Relaxed structures from a DFT study of B on In's site in InP (F-43m)

They can include metastable forms and reference structures, such as a clean host or a free molecule. Learned potentials proposed many of the starting structures, and made any amorphous part.

A periodic cell (BIn26P27), relaxed in r2SCAN+rVV10:
54
Lattice="-8.8286 0 8.8286 0 8.8286 8.8286 -8.8286 8.8286 0" pbc="T T T"
In -2.865 2.87 0.014
In -2.873 0.022 2.872
In -0.011 2.872 2.866
In -5.886 2.955 2.944
In -2.947 5.894 2.947
In -8.832 5.957 2.876
P -4.414 4.416 4.416
P -7.359 7.361 4.413
P -10.293 10.296 4.424
In -2.942 2.955 5.885
In -5.883 5.895 5.88
In -8.825 8.827 5.895
In -5.955 0.021 5.957
In -8.82 2.871 5.964
P -7.358 4.42 7.359
P -10.302 7.352 7.355
P -4.414 7.363 7.358
P -13.231 10.296 7.363
P -7.353 10.3 7.355
P -10.291 13.24 7.364
In -5.962 2.871 8.814
In -8.828 5.897 8.828
In -14.78 5.957 8.829
In -2.877 5.959 8.824
In -11.762 8.828 8.833
In -5.895 8.829 8.826
In -8.827 11.764 8.829
B -8.824 17.619 8.833
P -16.455 10.042 10.028
P -10.056 16.441 10.051
P -10.297 4.421 10.299
P -13.242 7.361 10.3
P -7.354 7.352 10.305
P -10.301 10.3 10.304
P -4.424 10.296 10.296
P -13.244 13.239 10.276
P -7.363 13.24 10.296
In -14.788 8.84 11.696
In -8.83 8.829 11.764
In -11.78 11.783 11.777
In -14.704 14.711 11.78
P -10.297 7.361 13.244
P -13.242 10.276 13.244
P -7.361 10.298 13.237
P -16.207 13.239 13.24
P -10.278 13.237 13.247
P -13.241 16.211 13.243
In -14.707 11.784 14.707
In -11.781 14.711 14.706
In -8.829 5.959 14.78
In -11.696 8.839 14.79
P -13.238 13.237 16.211
P -16.43 16.441 16.434
P -10.027 10.037 16.463

A periodic cell (BIn26P27, charge +2), relaxed in r2SCAN+rVV10:
54
Lattice="-8.8286 0 8.8286 0 8.8286 8.8286 -8.8286 8.8286 0" pbc="T T T"
In -2.901 2.918 0.099
In -0.1 2.917 2.891
In -5.86 2.93 2.973
In -5.68 8.613 3.148
P -4.41 4.435 4.42
P -7.41 7.36 4.41
P -10.315 10.269 4.405
In -3.116 8.613 5.712
In -8.738 2.921 5.928
In -2.964 2.927 5.862
In -5.867 5.92 5.875
In -8.851 8.857 5.91
In -5.925 11.803 5.931
In -8.827 14.701 5.972
P -7.351 4.499 7.344
P -10.314 7.361 7.342
P -13.25 10.268 7.338
P -4.398 7.354 7.427
P -7.352 10.279 7.363
P -10.3 13.17 7.355
In -5.938 2.915 8.72
In -8.83 5.958 8.827
In -11.745 8.857 8.805
In -8.821 11.736 8.836
In -11.682 14.701 8.829
In -5.97 14.713 8.835
B -8.827 17.385 8.83
In -5.905 8.851 8.861
P -16.881 10.281 9.597
P -10.061 16.333 10.061
P -13.248 7.362 10.244
P -10.311 4.498 10.308
P -7.34 7.354 10.318
P -10.294 10.279 10.305
P -4.404 10.27 10.325
P -13.267 13.212 10.272
P -7.346 13.18 10.313
In -11.729 11.803 11.729
In -8.822 14.713 11.689
In -11.692 17.617 11.694
In -11.785 5.919 11.787
In -8.799 8.851 11.754
In -14.704 14.7 11.779
P -16.208 13.213 13.22
P -13.244 16.181 13.242
P -10.234 7.352 13.257
P -7.338 10.272 13.256
P -13.228 10.372 13.258
P -10.276 13.227 13.262
In -11.782 14.709 14.706
In -14.793 17.618 14.793
P -13.221 13.225 16.214
P -16.423 16.333 16.424
P -9.621 10.27 16.873

A periodic cell (BIn26P27, charge -2), relaxed in r2SCAN+rVV10:
54
Lattice="-8.8286 0 8.8286 0 8.8286 8.8286 -8.8286 8.8286 0" pbc="T T T"
In -2.861 2.862 0.002
In -5.887 2.946 2.946
P -4.414 4.43 4.416
P -7.371 7.359 4.402
P -10.329 10.289 4.377
In -2.937 2.95 5.887
In -5.885 5.911 5.889
In -8.846 8.854 5.864
In -8.825 2.861 5.97
P -10.311 7.362 7.343
P -13.273 10.29 7.325
P -7.354 4.427 7.362
P -4.4 7.357 7.378
P -7.36 10.303 7.354
P -10.299 13.27 7.36
In -8.831 5.91 8.825
B -17.642 8.847 8.845
In -11.789 8.854 8.809
In -5.874 8.851 8.838
In -14.798 11.683 8.847
In -8.833 11.794 8.825
In -11.674 14.817 8.915
P -16.478 10.032 10.007
P -9.992 16.492 9.999
P -10.297 4.429 10.301
P -13.252 7.36 10.285
P -7.35 7.362 10.309
P -10.302 10.302 10.299
P -4.391 10.288 10.328
P -13.264 13.222 10.273
P -7.356 13.258 10.3
In -14.808 8.848 11.676
In -17.639 11.688 11.684
In -8.894 14.811 11.676
In -11.681 17.519 11.671
In -11.769 5.912 11.773
In -8.82 8.851 11.787
In -11.79 11.789 11.78
In -14.699 14.694 11.785
P -13.238 10.26 13.248
P -16.212 13.224 13.223
P -13.248 16.185 13.234
P -10.281 7.357 13.261
P -7.328 10.284 13.272
P -10.273 13.22 13.26
In -14.705 11.79 14.697
In -11.795 14.701 14.69
In -11.675 8.84 14.814
In -17.574 14.815 14.813
In -14.807 17.515 14.811
P -13.225 13.223 16.211
P -10.005 10.037 16.484
P -16.489 16.493 16.494
In -14.81 14.816 17.589

A periodic cell (BIn26P27, charge -2, atomic moments summing to 1 μB), relaxed in r2SCAN+rVV10:
54
Lattice="-8.8286 0 8.8286 0 8.8286 8.8286 -8.8286 8.8286 0" pbc="T T T"
P -4.412 4.416 4.415
P -7.359 7.36 4.405
P -10.302 10.306 4.391
In -5.884 5.897 5.885
In -8.838 8.844 5.871
In -11.767 11.771 5.888
In -8.843 2.864 5.981
P -10.304 7.357 7.349
P -7.35 4.418 7.362
P -4.409 7.355 7.367
P -13.266 10.307 7.353
P -7.356 10.299 7.359
P -10.302 13.26 7.359
In -8.827 5.897 8.828
In -11.784 8.845 8.814
In -5.873 8.842 8.841
In -8.83 11.789 8.827
B -8.833 17.592 8.828
In -14.807 11.689 8.874
In -11.676 14.809 8.879
P -16.494 10.001 9.994
P -10.021 16.472 10.012
P -10.298 4.419 10.303
P -13.248 7.36 10.292
P -7.35 7.357 10.312
P -10.299 10.299 10.301
P -4.389 10.295 10.316
P -13.249 13.248 10.27
P -7.354 13.26 10.297
In -14.804 8.857 11.675
In -17.62 11.694 11.677
In -8.872 14.812 11.679
In -11.671 17.577 11.685
In -11.774 5.899 11.771
In -8.819 8.844 11.787
In -11.784 11.797 11.773
In -5.89 11.773 11.768
In -14.69 14.705 11.797
P -13.245 10.277 13.24
P -16.216 13.247 13.241
P -10.27 13.235 13.249
P -13.24 16.222 13.243
P -10.295 7.357 13.251
P -7.341 10.294 13.27
In -14.71 11.796 14.705
In -11.793 14.708 14.688
In -11.695 8.844 14.797
In -17.617 14.81 14.812
In -14.799 17.575 14.816
P -13.23 13.235 16.213
P -10.011 10.002 16.477
P -16.474 16.472 16.469
In -11.678 11.69 17.637
In -14.803 14.813 17.603

A periodic cell (BIn26P27, charge -4), relaxed in r2SCAN+rVV10:
54
Lattice="-8.8286 0 8.8286 0 8.8286 8.8286 -8.8286 8.8286 0" pbc="T T T"
In -11.647 8.848 2.868
P -4.46 4.409 4.393
P -7.393 7.394 4.351
P -10.243 10.409 4.361
In -5.984 5.864 5.848
In -8.863 8.87 5.844
In -3.006 2.908 5.886
In -2.963 8.821 5.888
In -8.733 2.727 6.03
In -14.62 8.391 6.275
P -4.478 7.324 7.311
P -7.341 10.318 7.327
P -10.321 13.227 7.313
P -7.335 4.362 7.426
P -10.289 7.375 7.358
P -13.311 10.347 7.446
In -11.684 2.886 8.848
In -8.834 5.883 8.839
In -2.93 5.899 8.792
B -0.424 8.651 8.794
In -5.882 8.84 8.824
In -11.766 8.893 8.841
In -8.796 11.833 8.821
In -14.923 11.602 9.134
P -16.83 9.836 9.833
P -10.257 16.362 10.012
P -7.246 13.334 10.177
P -10.278 4.415 10.349
P -7.322 7.341 10.321
P -13.28 7.417 10.276
P -10.216 10.303 10.325
P -4.424 10.317 10.313
P -13.211 13.245 10.266
In -14.94 8.988 11.525
In -17.371 11.724 11.612
In -8.824 14.787 11.598
In -11.83 5.914 11.73
In -5.983 11.749 11.777
In -11.749 11.793 11.767
In -14.589 14.738 11.813
In -8.768 8.834 11.85
P -10.33 7.338 13.232
P -13.272 10.269 13.183
P -10.144 13.152 13.243
P -13.062 16.228 13.204
P -16.174 13.359 13.287
P -7.187 10.12 13.397
In -14.676 11.822 14.67
In -11.684 14.656 14.653
In -17.613 14.849 14.848
P -13.129 13.182 16.17
P -10.207 9.987 16.432
P -16.774 16.516 16.573
In -14.683 15.058 17.269

A periodic cell (BIn26P27, charge -4, atomic moments summing to 1 μB), relaxed in r2SCAN+rVV10:
54
Lattice="-8.8286 0 8.8286 0 8.8286 8.8286 -8.8286 8.8286 0" pbc="T T T"
P -4.436 4.421 4.4
P -7.403 7.341 4.37
P -10.313 10.352 4.405
In -2.974 2.958 5.92
In -5.925 5.884 5.867
In -8.857 8.841 5.851
In -2.87 8.838 5.98
P -7.377 4.377 7.346
P -10.317 7.334 7.318
P -13.308 10.219 7.277
P -7.351 10.297 7.328
P -10.25 13.289 7.312
P -4.428 7.327 7.362
In -8.847 5.876 8.816
In -5.882 8.836 8.831
In -11.793 8.855 8.802
In -14.829 11.597 8.824
In -8.807 11.819 8.823
In -11.669 14.762 8.858
B -0.278 8.906 9.01
P -16.614 10.086 10.063
P -10.134 16.476 10.078
P -13.296 7.356 10.224
P -13.25 13.153 10.209
P -7.258 13.312 10.186
P -10.343 4.457 10.327
P -7.343 7.325 10.298
P -10.252 10.27 10.285
P -4.432 10.326 10.311
In -14.86 8.84 11.612
In -8.847 14.749 11.582
In -8.791 2.957 11.734
In -14.631 14.663 11.745
In -11.692 17.649 11.687
In -11.819 5.976 11.778
In -8.788 8.829 11.827
In -11.768 11.749 11.756
In -5.971 11.758 11.784
P -13.123 16.17 13.134
P -13.256 10.217 13.197
P -10.181 13.136 13.205
P -16.177 13.279 13.238
P -10.273 7.342 13.291
P -7.228 10.141 13.353
In -11.722 14.625 14.6
In -14.678 11.776 14.655
In -8.812 11.552 14.799
In -17.435 14.944 14.903
In -14.797 17.128 14.941
P -13.169 13.194 16.132
P -10.137 10.073 16.559
P -16.733 16.682 16.727
In -14.809 14.957 17.275
In -11.746 11.751 17.645

A periodic cell (BIn26P27, charge -3, atomic moments summing to 0.5 μB), relaxed in r2SCAN+rVV10:
54
Lattice="-8.8286 0 8.8286 0 8.8286 8.8286 -8.8286 8.8286 0" pbc="T T T"
P -4.445 4.416 4.399
P -7.393 7.36 4.382
P -10.313 10.344 4.397
In -2.986 2.943 5.902
In -5.927 5.881 5.867
In -2.904 8.824 5.95
In -8.86 8.852 5.859
P -10.306 7.343 7.334
P -13.291 10.249 7.322
P -7.357 10.309 7.332
P -10.3 13.261 7.33
P -7.364 4.387 7.367
P -4.446 7.338 7.353
In -11.719 2.901 8.821
In -8.838 5.887 8.83
In -5.893 8.844 8.829
In -11.776 8.86 8.816
In -8.818 11.818 8.82
In -11.713 14.763 8.847
B -0.252 8.84 8.929
In -14.835 11.606 8.859
P -16.618 10.036 10.023
P -10.152 16.456 10.052
P -13.264 13.176 10.227
P -7.273 13.311 10.194
P -10.32 4.439 10.321
P -7.34 7.338 10.308
P -13.275 7.369 10.254
P -10.25 10.283 10.298
P -4.429 10.32 10.304
In -14.857 8.858 11.617
In -8.832 14.781 11.611
In -17.605 11.753 11.719
In -11.774 11.765 11.746
In -11.694 17.643 11.683
In -11.811 5.936 11.767
In -8.788 8.837 11.826
In -5.959 11.759 11.775
In -14.648 14.675 11.764
P -13.121 16.166 13.147
P -13.263 10.249 13.2
P -10.187 13.154 13.209
P -16.201 13.29 13.248
P -10.297 7.347 13.266
P -7.215 10.144 13.351
In -11.719 14.652 14.627
In -14.697 11.795 14.666
In -8.763 11.584 14.8
In -17.547 14.882 14.883
In -14.716 17.185 14.976
P -13.168 13.192 16.149
P -10.131 10.051 16.487
P -16.698 16.607 16.642
In -14.76 14.968 17.327

A periodic cell (BIn26P27, charge -1, atomic moments summing to 0.5 μB), relaxed in r2SCAN+rVV10:
54
Lattice="-8.8286 0 8.8286 0 8.8286 8.8286 -8.8286 8.8286 0" pbc="T T T"
In -2.863 2.863 0.012
B -8.818 8.808 0.009
In -5.887 2.952 2.945
P -4.412 4.424 4.415
P -7.366 7.361 4.41
P -10.315 10.292 4.399
In -2.939 2.951 5.885
In -5.884 5.902 5.884
In -8.837 8.844 5.88
In -8.819 2.864 5.967
P -10.306 7.356 7.348
P -13.254 10.292 7.341
P -7.357 4.424 7.361
P -4.41 7.362 7.368
P -7.356 10.304 7.355
P -10.298 13.258 7.36
In -5.965 2.862 8.828
In -8.829 5.905 8.827
In -11.774 8.844 8.819
In -5.885 8.844 8.835
In -8.831 11.783 8.826
In -11.695 14.802 8.869
P -16.463 10.037 10.019
P -10.033 16.462 10.031
P -10.295 4.423 10.3
P -13.245 7.363 10.291
P -7.351 7.358 10.308
P -10.302 10.304 10.302
P -4.405 10.292 10.317
P -13.257 13.231 10.274
P -7.359 13.252 10.298
In -8.826 2.863 11.69
In -14.797 8.843 11.688
In -8.863 14.799 11.693
In -11.695 17.588 11.69
In -11.772 5.903 11.773
In -8.824 8.844 11.775
In -11.785 11.79 11.779
In -14.701 14.705 11.785
P -13.24 10.271 13.246
P -16.21 13.231 13.231
P -13.246 16.198 13.241
P -10.289 7.361 13.25
P -7.342 10.292 13.255
P -10.274 13.229 13.256
In -14.705 11.789 14.703
In -11.789 14.707 14.697
In -11.687 8.839 14.801
In -17.618 14.8 14.792
In -14.793 17.59 14.794
P -13.229 13.229 16.213
P -10.016 10.035 16.472
P -16.452 16.461 16.454
In -14.791 14.8 17.624

A periodic cell (BIn63P64), relaxed in r2SCAN+rVV10:
128
Lattice="-11.7714 0 11.7714 0 11.7714 11.7714 -11.7714 11.7714 0" pbc="T T T"
In -2.849 2.85 0.007
In -8.921 8.922 0.005
In -2.85 0.005 2.85
In -0.006 2.85 2.849
In -11.767 8.921 2.85
In -8.921 11.764 2.85
In -5.882 2.943 2.941
In -8.831 5.891 2.941
In -2.942 5.884 2.942
In -5.89 8.832 2.942
P -4.413 4.414 4.414
P -7.357 7.358 4.414
P -10.306 10.304 4.412
P -13.24 13.239 4.41
In -8.83 2.943 5.89
In -2.94 2.942 5.882
In -5.885 5.886 5.886
In -8.83 8.832 5.881
In -2.942 8.832 5.89
In -11.773 11.772 5.889
P -7.357 4.414 7.358
P -10.303 7.357 7.354
P -4.414 7.358 7.357
P -13.245 10.299 7.357
P -7.356 10.304 7.355
P -16.187 13.241 7.355
P -10.3 13.244 7.357
P -13.24 16.188 7.355
In -5.889 2.942 8.83
In -8.83 5.884 8.829
In -2.94 5.891 8.831
In -11.773 8.829 8.829
In -5.882 8.832 8.829
In -14.714 11.772 8.829
In -8.829 11.774 8.829
In -11.771 14.715 8.829
In -8.921 0.005 8.922
In -11.765 2.85 8.922
In -0.004 8.922 8.922
In -2.85 11.765 8.922
P -10.303 4.413 10.304
P -13.243 7.358 10.299
P -7.355 7.357 10.302
P -16.185 10.299 10.298
P -10.3 10.301 10.3
P -4.413 10.303 10.306
P -19.131 13.238 10.303
P -13.242 13.243 10.3
P -7.357 13.244 10.3
P -16.187 16.189 10.303
P -10.299 16.186 10.299
P -13.238 19.132 10.305
In -8.922 2.85 11.764
In -11.771 5.889 11.772
In -14.714 8.829 11.771
In -8.829 8.83 11.772
In -2.85 8.922 11.767
In -17.653 11.771 11.77
In -11.771 11.772 11.771
In -5.889 11.771 11.773
In -14.714 14.714 11.772
In -8.829 14.715 11.771
In -17.659 17.657 11.783
In -11.772 17.654 11.771
B -11.771 23.538 11.773
P -22.331 12.981 12.982
P -12.981 22.332 12.981
P -13.24 4.413 13.24
P -16.188 7.356 13.24
P -10.299 7.358 13.244
P -19.13 10.304 13.237
P -13.243 10.301 13.243
P -7.358 10.299 13.245
P -16.186 13.244 13.243
P -10.3 13.243 13.243
P -4.411 13.239 13.24
P -19.177 16.138 13.223
P -13.244 16.186 13.244
P -7.356 16.189 13.24
P -10.305 19.131 13.237
P -16.139 19.175 13.221
In -11.77 8.83 14.714
In -14.714 11.774 14.714
In -8.829 11.772 14.714
In -17.671 14.712 14.711
In -11.772 14.715 14.714
In -20.602 17.645 14.711
In -14.711 17.672 14.711
In -17.643 20.603 14.711
P -19.177 13.222 16.138
P -22.09 16.138 16.138
P -13.221 19.175 16.139
P -16.139 22.091 16.139
P -13.24 7.357 16.188
P -16.187 10.305 16.188
P -10.298 10.299 16.185
P -13.243 13.244 16.186
P -7.355 13.241 16.188
P -16.184 16.185 16.183
P -10.303 16.189 16.188
P -19.13 19.131 16.184
In -20.602 14.712 17.644
In -14.711 20.602 17.644
In -17.657 11.786 17.657
In -11.77 11.771 17.654
In -14.712 14.712 17.67
In -23.53 17.657 17.655
In -17.657 17.658 17.657
In -11.784 17.656 17.659
In -20.603 20.603 17.671
In -17.657 23.532 17.657
P -13.237 10.304 19.131
P -10.303 13.238 19.132
P -19.13 16.185 19.131
P -16.185 19.131 19.13
P -16.137 13.223 19.177
P -13.224 16.137 19.177
P -22.092 19.175 19.175
P -19.175 22.091 19.175
In -17.644 14.712 20.603
In -14.712 17.645 20.603
In -20.603 17.672 20.603
In -17.671 20.603 20.603
P -16.138 16.138 22.09
P -19.175 19.175 22.093
P -12.982 12.982 22.332
P -22.333 22.333 22.334
In -17.655 17.657 23.531

A periodic cell (BIn26P27), relaxed in HSE06:
54
Lattice="-8.8286 0 8.8286 0 8.8286 8.8286 -8.8286 8.8286 0" pbc="T T T"
In -2.864 2.87 0.009
In -2.872 0.018 2.871
In -0.007 2.872 2.864
In -5.887 2.951 2.943
In -8.833 5.958 2.875
P -4.412 4.415 4.415
P -7.359 7.361 4.411
P -10.292 10.297 4.418
In -2.942 2.951 5.886
In -5.884 5.894 5.881
In -8.826 8.828 5.893
In -5.957 0.018 5.958
In -8.822 2.871 5.965
P -7.359 4.418 7.359
P -10.306 7.346 7.35
P -4.412 7.362 7.359
P -13.236 10.296 7.365
P -7.349 10.305 7.35
P -10.293 13.242 7.363
In -5.964 2.871 8.817
In -8.829 5.896 8.83
In -14.781 5.958 8.828
In -2.875 5.959 8.826
In -11.761 8.828 8.832
In -5.894 8.829 8.826
In -8.828 11.765 8.829
B -8.824 17.623 8.833
P -16.45 10.045 10.032
P -10.057 16.439 10.053
P -10.298 4.417 10.299
P -7.348 7.347 10.308
P -13.245 7.362 10.3
P -10.306 10.306 10.309
P -4.418 10.297 10.296
P -13.244 13.238 10.271
P -7.362 13.243 10.297
In -14.789 8.841 11.697
In -11.773 5.895 11.774
In -8.83 8.829 11.763
In -11.784 11.789 11.783
In -14.699 14.705 11.785
P -10.297 7.362 13.247
P -13.241 10.273 13.244
P -7.363 10.297 13.241
P -16.211 13.239 13.241
P -10.272 13.238 13.247
P -13.242 16.215 13.244
In -14.701 11.789 14.702
In -11.786 14.706 14.701
In -8.827 5.959 14.782
In -11.696 8.84 14.791
P -13.239 13.238 16.216
P -16.429 16.438 16.432
P -10.031 10.04 16.457

A periodic cell (BIn26P27, charge -1, net moment 1 μB), relaxed in HSE06:
54
Lattice="-8.8286 0 8.8286 0 8.8286 8.8286 -8.8286 8.8286 0" pbc="T T T"
In -2.863 2.863 0.012
B -8.818 8.808 0.009
In -5.887 2.952 2.945
P -4.412 4.424 4.415
P -7.366 7.361 4.41
P -10.315 10.292 4.399
In -2.939 2.951 5.885
In -5.884 5.902 5.884
In -8.837 8.844 5.88
In -8.819 2.864 5.967
P -10.306 7.356 7.348
P -13.254 10.292 7.341
P -7.357 4.424 7.361
P -4.41 7.362 7.368
P -7.356 10.304 7.355
P -10.298 13.258 7.36
In -5.965 2.862 8.828
In -8.829 5.905 8.827
In -11.774 8.844 8.819
In -5.885 8.844 8.835
In -8.831 11.783 8.826
In -11.695 14.802 8.869
P -16.463 10.037 10.019
P -10.033 16.462 10.031
P -10.295 4.423 10.3
P -13.245 7.363 10.291
P -7.351 7.358 10.308
P -10.302 10.304 10.302
P -4.405 10.292 10.317
P -13.257 13.231 10.274
P -7.359 13.252 10.298
In -8.826 2.863 11.69
In -14.797 8.843 11.688
In -8.863 14.799 11.693
In -11.695 17.588 11.69
In -11.772 5.903 11.773
In -8.824 8.844 11.775
In -11.785 11.79 11.779
In -14.701 14.705 11.785
P -13.24 10.271 13.246
P -16.21 13.231 13.231
P -13.246 16.198 13.241
P -10.289 7.361 13.25
P -7.342 10.292 13.255
P -10.274 13.229 13.256
In -14.705 11.789 14.703
In -11.789 14.707 14.697
In -11.687 8.839 14.801
In -17.618 14.8 14.792
In -14.793 17.59 14.794
P -13.229 13.229 16.213
P -10.016 10.035 16.472
P -16.452 16.461 16.454
In -14.791 14.8 17.624

A periodic cell (BIn26P27, charge +2), relaxed in HSE06:
54
Lattice="-8.8286 0 8.8286 0 8.8286 8.8286 -8.8286 8.8286 0" pbc="T T T"
In -2.902 2.92 0.106
In -0.105 2.918 2.896
In -5.862 2.925 2.969
In -2.952 5.907 2.955
In -5.658 8.577 3.171
P -4.41 4.43 4.418
P -7.416 7.347 4.415
P -10.317 10.266 4.404
In -3.145 8.577 5.683
In -8.73 2.922 5.926
In -2.962 2.923 5.865
In -5.87 5.907 5.879
In -8.849 8.858 5.91
In -5.925 11.814 5.93
In -8.819 14.706 5.98
P -7.355 4.496 7.349
P -10.32 7.357 7.336
P -13.252 10.265 7.337
P -4.402 7.343 7.43
P -7.351 10.288 7.362
P -10.304 13.178 7.352
In -5.933 2.917 8.716
In -8.829 5.963 8.828
In -11.746 8.857 8.806
In -8.823 11.747 8.834
In -11.675 14.705 8.838
In -5.976 14.715 8.825
B -8.826 17.404 8.831
In -5.905 8.852 8.858
P -16.882 10.304 9.598
P -10.061 16.344 10.062
P -13.245 7.348 10.239
P -10.305 4.495 10.305
P -7.334 7.352 10.325
P -10.296 10.288 10.305
P -4.402 10.268 10.324
P -13.268 13.215 10.266
P -7.343 13.186 10.315
In -11.729 11.814 11.73
In -8.831 14.715 11.682
In -11.693 17.616 11.694
In -8.801 8.853 11.753
In -14.698 14.696 11.786
P -16.216 13.216 13.218
P -13.244 16.19 13.242
P -10.229 7.341 13.253
P -7.337 10.269 13.257
P -13.231 10.372 13.255
P -10.268 13.227 13.267
In -11.788 14.705 14.7
In -14.793 17.615 14.792
P -13.217 13.225 16.222
P -16.423 16.344 16.425
P -9.616 10.294 16.877

A periodic cell (BIn26P27, charge -2), relaxed in HSE06:
54
Lattice="-8.8286 0 8.8286 0 8.8286 8.8286 -8.8286 8.8286 0" pbc="T T T"
In -2.864 2.86 0.004
P -4.411 4.422 4.417
P -7.369 7.362 4.402
P -10.333 10.288 4.378
In -5.883 5.907 5.887
In -8.848 8.855 5.864
In -11.76 11.776 5.894
In -8.823 2.86 5.967
P -10.315 7.355 7.339
P -13.274 10.288 7.324
P -7.353 10.306 7.349
P -7.352 4.424 7.361
P -4.401 7.359 7.377
P -10.295 13.278 7.364
In -8.831 5.906 8.826
B -17.641 8.849 8.845
In -11.789 8.854 8.808
In -5.874 8.851 8.841
In -14.795 11.681 8.845
In -8.833 11.793 8.824
In -11.677 14.821 8.916
P -16.473 10.037 10.011
P -9.993 16.489 9.999
P -10.298 4.425 10.304
P -13.252 7.363 10.286
P -7.346 7.355 10.313
P -10.306 10.306 10.305
P -4.39 10.287 10.332
P -13.266 13.224 10.269
P -7.36 13.267 10.296
In -14.806 8.851 11.677
In -17.642 11.684 11.687
In -8.896 14.816 11.678
In -11.678 17.512 11.669
In -11.771 5.909 11.774
In -8.817 8.851 11.786
In -11.795 11.796 11.783
In -5.891 11.775 11.769
In -14.693 14.69 11.793
P -13.237 10.259 13.25
P -16.218 13.225 13.221
P -13.249 16.192 13.234
P -10.283 7.359 13.259
P -7.325 10.284 13.272
P -10.271 13.22 13.261
In -14.702 11.796 14.691
In -11.802 14.698 14.682
In -11.676 8.84 14.813
In -17.574 14.818 14.811
In -14.809 17.509 14.812
P -13.224 13.222 16.214
P -10.009 10.042 16.479
P -16.488 16.49 16.493
In -14.807 14.819 17.587

A periodic cell (BIn26P27, charge -4), relaxed in HSE06:
54
Lattice="-8.8286 0 8.8286 0 8.8286 8.8286 -8.8286 8.8286 0" pbc="T T T"
In -2.858 2.878 0.019
In -11.646 8.851 2.867
P -7.389 7.385 4.345
P -4.46 4.4 4.389
P -10.241 10.408 4.365
In -5.979 5.86 5.848
In -8.858 8.864 5.841
In -3.003 2.905 5.891
In -2.959 8.823 5.886
In -8.73 2.728 6.017
In -14.613 8.396 6.278
P -4.475 7.326 7.315
P -7.343 10.327 7.322
P -10.315 13.22 7.318
P -7.336 4.357 7.42
P -10.292 7.368 7.353
P -13.313 10.352 7.448
In -8.828 5.882 8.835
In -2.922 5.9 8.796
B -0.416 8.651 8.794
In -5.89 8.842 8.825
In -11.776 8.886 8.834
In -8.794 11.832 8.834
In -14.921 11.612 9.14
P -16.823 9.839 9.834
P -10.249 16.361 10.018
P -7.239 13.338 10.177
P -10.279 4.415 10.342
P -7.321 7.339 10.332
P -13.282 7.412 10.28
P -10.235 10.304 10.323
P -4.431 10.317 10.319
P -13.206 13.252 10.267
In -14.94 8.986 11.524
In -17.376 11.723 11.606
In -8.823 14.773 11.598
In -11.827 5.91 11.732
In -8.768 8.847 11.847
In -5.992 11.748 11.776
In -11.752 11.802 11.775
In -14.592 14.726 11.822
P -10.323 7.342 13.228
P -13.273 10.267 13.181
P -13.07 16.236 13.194
P -10.15 13.161 13.253
P -16.187 13.356 13.292
P -7.184 10.118 13.395
In -11.702 14.661 14.649
In -14.672 11.828 14.665
In -17.619 14.849 14.852
P -13.131 13.183 16.176
P -10.201 9.991 16.426
P -16.768 16.512 16.569
In -14.68 15.064 17.266

A periodic cell (BIn26P27, charge -3, net moment 1 μB), relaxed in HSE06:
54
Lattice="-8.8286 0 8.8286 0 8.8286 8.8286 -8.8286 8.8286 0" pbc="T T T"
P -4.444 4.409 4.395
P -7.389 7.357 4.378
P -10.314 10.344 4.4
In -2.984 2.942 5.909
In -5.925 5.876 5.867
In -8.857 8.849 5.859
In -2.9 8.824 5.947
P -10.312 7.34 7.33
P -13.296 10.253 7.325
P -7.354 10.314 7.329
P -10.29 13.262 7.328
P -7.366 4.378 7.365
P -4.442 7.339 7.351
In -8.836 5.886 8.827
In -5.895 8.843 8.829
In -11.782 8.859 8.812
In -8.815 11.818 8.826
In -11.706 14.76 8.843
B -0.255 8.837 8.927
In -14.83 11.611 8.869
P -16.614 10.034 10.02
P -10.152 16.45 10.054
P -13.258 13.184 10.229
P -7.27 13.316 10.192
P -10.319 4.435 10.319
P -7.341 7.336 10.315
P -13.278 7.37 10.256
P -10.258 10.284 10.299
P -4.435 10.322 10.309
In -14.855 8.864 11.618
In -8.831 14.775 11.612
In -2.863 8.816 11.68
In -17.602 11.747 11.716
In -11.81 5.934 11.765
In -8.786 8.845 11.828
In -11.774 11.769 11.751
In -5.97 11.759 11.776
In -14.648 14.669 11.769
P -13.123 16.173 13.139
P -13.259 10.247 13.203
P -10.195 13.164 13.215
P -16.209 13.288 13.249
P -10.293 7.346 13.262
P -7.213 10.144 13.355
In -11.737 14.654 14.627
In -14.693 11.799 14.661
In -8.765 11.585 14.789
In -17.545 14.886 14.884
In -14.711 17.184 14.979
P -13.171 13.189 16.157
P -10.13 10.055 16.48
P -16.697 16.605 16.639
In -14.759 14.977 17.323
In -11.721 11.722 17.651

A periodic cell (BIn26P27), relaxed in DD-RSH-CAM:
54
Lattice="-8.8286 0 8.8286 0 8.8286 8.8286 -8.8286 8.8286 0" pbc="T T T"
In -2.863 2.868 0.007
In -2.871 0.016 2.87
In -5.887 2.951 2.943
P -4.412 4.415 4.415
P -7.358 7.361 4.41
P -10.292 10.297 4.418
In -2.942 2.951 5.886
In -5.884 5.894 5.882
In -8.825 8.828 5.893
In -5.957 0.016 5.958
In -8.825 2.869 5.967
P -10.306 7.346 7.35
P -7.348 10.306 7.349
P -7.359 4.418 7.359
P -4.411 7.362 7.358
P -13.236 10.296 7.365
P -10.293 13.243 7.363
In -5.966 2.869 8.819
In -8.829 5.895 8.829
In -14.782 5.959 8.825
In -2.875 5.96 8.829
In -11.761 8.827 8.832
In -5.894 8.829 8.826
In -8.828 11.764 8.829
B -8.824 17.621 8.833
P -16.452 10.043 10.03
P -10.056 16.441 10.052
P -10.298 4.417 10.3
P -7.347 7.346 10.309
P -13.246 7.362 10.3
P -10.307 10.306 10.31
P -4.418 10.298 10.295
P -13.244 13.238 10.269
P -7.362 13.244 10.297
In -8.833 2.87 11.691
In -14.791 8.844 11.695
In -8.836 14.788 11.703
In -11.773 5.895 11.774
In -8.831 8.828 11.764
In -11.785 11.79 11.784
In -14.698 14.704 11.786
P -10.298 7.363 13.249
P -13.241 10.271 13.244
P -7.363 10.298 13.241
P -16.213 13.239 13.241
P -10.27 13.238 13.247
P -13.242 16.217 13.244
In -14.7 11.789 14.701
In -11.787 14.705 14.7
In -8.825 5.96 14.783
In -11.694 8.843 14.792
P -13.239 13.238 16.218
P -16.429 16.44 16.433
P -10.029 10.039 16.46
